Relaxed structures: NbRu2CoAl2

In NbRu2CoAl2, every Ru atom was replaced by Ni, Cu or W. Each began in the structure of NbRu2CoAl2, and the atoms and the lattice relaxed within its symmetry.

NbRu2CoAl2 (Pmma), spin-polarized, relaxed in PBEsol (our DFT code):
{"group": "Pmma", "cell": {"a": 4.225, "b": 3.043, "c": 12.598}, "sites": [["Al", "2e", 0.25, 0, 0.0728], ["Al", "2e", 0.25, 0, 0.7662], ["Co", "2f", 0.25, 0.5, 0.9223], ["Nb", "2e", 0.25, 0, 0.4041], ["Ru", "2f", 0.25, 0.5, 0.2365], ["Ru", "2f", 0.25, 0.5, 0.587]]}

NbRu2CoAl2 (Pmma), spin-polarized, relaxed in AM05 (VASP):
{"group": "Pmma", "cell": {"a": 4.228, "b": 3.044, "c": 12.598}, "sites": [["Al", "2e", 0.25, 0, 0.0728], ["Al", "2e", 0.25, 0, 0.7662], ["Co", "2f", 0.25, 0.5, 0.9222], ["Nb", "2e", 0.25, 0, 0.4044], ["Ru", "2f", 0.25, 0.5, 0.2363], ["Ru", "2f", 0.25, 0.5, 0.5873]]}

NbRu2CoAl2 (Pmma), spin-polarized, relaxed in r2SCAN+rVV10 (our DFT code):
{"group": "Pmma", "cell": {"a": 4.229, "b": 3.062, "c": 12.593}, "sites": [["Al", "2e", 0.25, 0, 0.0728], ["Al", "2e", 0.25, 0, 0.7678], ["Co", "2f", 0.25, 0.5, 0.9228], ["Nb", "2e", 0.25, 0, 0.4031], ["Ru", "2f", 0.25, 0.5, 0.2369], ["Ru", "2f", 0.25, 0.5, 0.5865]]}

NbRu2CoAl2 (Pmma), spin-polarized, relaxed in MS-B86bl (VASP):
{"group": "Pmma", "cell": {"a": 4.249, "b": 3.057, "c": 12.658}, "sites": [["Al", "2e", 0.25, 0, 0.0737], ["Al", "2e", 0.25, 0, 0.7662], ["Co", "2f", 0.25, 0.5, 0.9226], ["Nb", "2e", 0.25, 0, 0.4042], ["Ru", "2f", 0.25, 0.5, 0.2373], ["Ru", "2f", 0.25, 0.5, 0.5864]]}

NbRu2CoAl2 (Pmma), spin-polarized, relaxed in HSE06 (our DFT code):
{"group": "Pmma", "cell": {"a": 4.249, "b": 3.061, "c": 12.586}, "sites": [["Al", "2e", 0.25, 0, 0.0734], ["Al", "2e", 0.25, 0, 0.7665], ["Co", "2f", 0.25, 0.5, 0.9218], ["Nb", "2e", 0.25, 0, 0.4027], ["Ru", "2f", 0.25, 0.5, 0.2393], ["Ru", "2f", 0.25, 0.5, 0.5841]]}

NbNi2CoAl2 (Pmma), relaxed in PBEsol (our DFT code):
{"group": "Pmma", "cell": {"a": 4.151, "b": 2.77, "c": 12.864}, "sites": [["Al", "2e", 0.25, 0, 0.0794], ["Al", "2e", 0.25, 0, 0.7689], ["Co", "2f", 0.25, 0.5, 0.9233], ["Nb", "2e", 0.25, 0, 0.4264], ["Ni", "2f", 0.25, 0.5, 0.2417], ["Ni", "2f", 0.25, 0.5, 0.6178]]}

NbNi2CoAl2 (Pmma), relaxed in r2SCAN+rVV10 (our DFT code):
{"group": "Pmma", "cell": {"a": 4.142, "b": 2.774, "c": 12.878}, "sites": [["Al", "2e", 0.25, 0, 0.0789], ["Al", "2e", 0.25, 0, 0.7694], ["Co", "2f", 0.25, 0.5, 0.9235], ["Nb", "2e", 0.25, 0, 0.4261], ["Ni", "2f", 0.25, 0.5, 0.2395], ["Ni", "2f", 0.25, 0.5, 0.6193]]}

NbNi2CoAl2 (Pmma), relaxed in HSE06 (our DFT code):
{"group": "Pmma", "cell": {"a": 4.134, "b": 2.763, "c": 12.936}, "sites": [["Al", "2e", 0.25, 0, 0.0777], ["Al", "2e", 0.25, 0, 0.7701], ["Co", "2f", 0.25, 0.5, 0.9239], ["Nb", "2e", 0.25, 0, 0.4281], ["Ni", "2f", 0.25, 0.5, 0.2352], ["Ni", "2f", 0.25, 0.5, 0.6225]]}

NbCu2CoAl2 (Pmma), unstable to distortion according to a learned potential, relaxed in PBEsol (our DFT code):
{"group": "Pmma", "cell": {"a": 4.241, "b": 2.788, "c": 13.129}, "sites": [["Al", "2e", 0.25, 0, 0.0776], ["Al", "2e", 0.25, 0, 0.7756], ["Co", "2f", 0.25, 0.5, 0.9262], ["Cu", "2f", 0.25, 0.5, 0.2494], ["Cu", "2f", 0.25, 0.5, 0.6215], ["Nb", "2e", 0.25, 0, 0.4319]]}

NbCu2CoAl2 (Pmma), unstable to distortion according to a learned potential, relaxed in r2SCAN+rVV10 (our DFT code):
{"group": "Pmma", "cell": {"a": 4.221, "b": 2.817, "c": 13.07}, "sites": [["Al", "2e", 0.25, 0, 0.0769], ["Al", "2e", 0.25, 0, 0.7745], ["Co", "2f", 0.25, 0.5, 0.9256], ["Cu", "2f", 0.25, 0.5, 0.2455], ["Cu", "2f", 0.25, 0.5, 0.6218], ["Nb", "2e", 0.25, 0, 0.43]]}

NbCu2CoAl2 (Pmma), unstable to distortion according to a learned potential, relaxed in HSE06 (our DFT code):
{"group": "Pmma", "cell": {"a": 4.235, "b": 2.833, "c": 13.099}, "sites": [["Al", "2e", 0.25, 0, 0.0747], ["Al", "2e", 0.25, 0, 0.7748], ["Co", "2f", 0.25, 0.5, 0.9255], ["Cu", "2f", 0.25, 0.5, 0.2441], ["Cu", "2f", 0.25, 0.5, 0.6217], ["Nb", "2e", 0.25, 0, 0.4303]]}

NbW2CoAl2 (Pmma), unstable to distortion according to a learned potential, relaxed in PBEsol (our DFT code):
{"group": "Pmma", "cell": {"a": 4.182, "b": 3.37, "c": 12.373}, "sites": [["Al", "2e", 0.25, 0, 0.0647], ["Al", "2e", 0.25, 0, 0.7699], ["Co", "2f", 0.25, 0.5, 0.9205], ["Nb", "2e", 0.25, 0, 0.4015], ["W", "2f", 0.25, 0.5, 0.2271], ["W", "2f", 0.25, 0.5, 0.5894]]}

NbW2CoAl2 (Pmma), unstable to distortion according to a learned potential, relaxed in AM05 (VASP):
{"group": "Pmma", "cell": {"a": 4.183, "b": 3.356, "c": 12.379}, "sites": [["Al", "2e", 0.25, 0, 0.0652], ["Al", "2e", 0.25, 0, 0.7698], ["Co", "2f", 0.25, 0.5, 0.9204], ["Nb", "2e", 0.25, 0, 0.4018], ["W", "2f", 0.25, 0.5, 0.2279], ["W", "2f", 0.25, 0.5, 0.5894]]}

NbW2CoAl2 (Pmma), unstable to distortion according to a learned potential, relaxed in r2SCAN+rVV10 (our DFT code):
{"group": "Pmma", "cell": {"a": 4.164, "b": 3.412, "c": 12.343}, "sites": [["Al", "2e", 0.25, 0, 0.064], ["Al", "2e", 0.25, 0, 0.7713], ["Co", "2f", 0.25, 0.5, 0.9213], ["Nb", "2e", 0.25, 0, 0.4007], ["W", "2f", 0.25, 0.5, 0.2244], ["W", "2f", 0.25, 0.5, 0.5905]]}

NbW2CoAl2 (Pmma), unstable to distortion according to a learned potential, relaxed in MS-B86bl (VASP):
{"group": "Pmma", "cell": {"a": 4.263, "b": 3.281, "c": 12.619}, "sites": [["Al", "2e", 0.25, 0, 0.0671], ["Al", "2e", 0.25, 0, 0.7698], ["Co", "2f", 0.25, 0.5, 0.9218], ["Nb", "2e", 0.25, 0, 0.4033], ["W", "2f", 0.25, 0.5, 0.2329], ["W", "2f", 0.25, 0.5, 0.5882]]}

NbW2CoAl2 (Pmma), unstable to distortion according to a learned potential, relaxed in HSE06 (our DFT code):
{"group": "Pmma", "cell": {"a": 4.194, "b": 3.39, "c": 12.317}, "sites": [["Al", "2e", 0.25, 0, 0.0627], ["Al", "2e", 0.25, 0, 0.7713], ["Co", "2f", 0.25, 0.5, 0.9214], ["Nb", "2e", 0.25, 0, 0.4003], ["W", "2f", 0.25, 0.5, 0.2242], ["W", "2f", 0.25, 0.5, 0.59]]}

NbCu2CoAl2 (Pmma), held on the lattice of NbRu2CoAl2, spin-polarized, relaxed in r2SCAN (our DFT code):
{"group": "Pmma", "cell": {"a": 4.238, "b": 3.069, "c": 12.618}, "sites": [["Al", "2e", 0.25, 0, 0.0748], ["Al", "2e", 0.25, 0, 0.768], ["Co", "2f", 0.25, 0.5, 0.9213], ["Cu", "2f", 0.25, 0.5, 0.2399], ["Cu", "2f", 0.25, 0.5, 0.6157], ["Nb", "2e", 0.25, 0, 0.4246]]}

NbCu2CoAl2 (Pmma), held on the lattice of NbRu2CoAl2, spin-polarized, relaxed in PBEsol (our DFT code):
{"group": "Pmma", "cell": {"a": 4.225, "b": 3.043, "c": 12.598}, "sites": [["Al", "2e", 0.25, 0, 0.0754], ["Al", "2e", 0.25, 0, 0.7685], ["Co", "2f", 0.25, 0.5, 0.9227], ["Cu", "2f", 0.25, 0.5, 0.2403], ["Cu", "2f", 0.25, 0.5, 0.6142], ["Nb", "2e", 0.25, 0, 0.4241]]}

NbCu2CoAl2 (Pmma), held on the lattice of NbRu2CoAl2, spin-polarized, relaxed in r2SCAN+rVV10 (our DFT code):
{"group": "Pmma", "cell": {"a": 4.229, "b": 3.062, "c": 12.593}, "sites": [["Al", "2e", 0.25, 0, 0.0749], ["Al", "2e", 0.25, 0, 0.7677], ["Co", "2f", 0.25, 0.5, 0.9212], ["Cu", "2f", 0.25, 0.5, 0.2401], ["Cu", "2f", 0.25, 0.5, 0.6154], ["Nb", "2e", 0.25, 0, 0.4246]]}

NbCu2CoAl2 (Pmma), held on the lattice of NbRu2CoAl2, spin-polarized, relaxed in HSE06 (our DFT code):
{"group": "Pmma", "cell": {"a": 4.249, "b": 3.061, "c": 12.586}, "sites": [["Al", "2e", 0.25, 0, 0.0735], ["Al", "2e", 0.25, 0, 0.7659], ["Co", "2f", 0.25, 0.5, 0.9192], ["Cu", "2f", 0.25, 0.5, 0.2409], ["Cu", "2f", 0.25, 0.5, 0.6151], ["Nb", "2e", 0.25, 0, 0.4262]]}
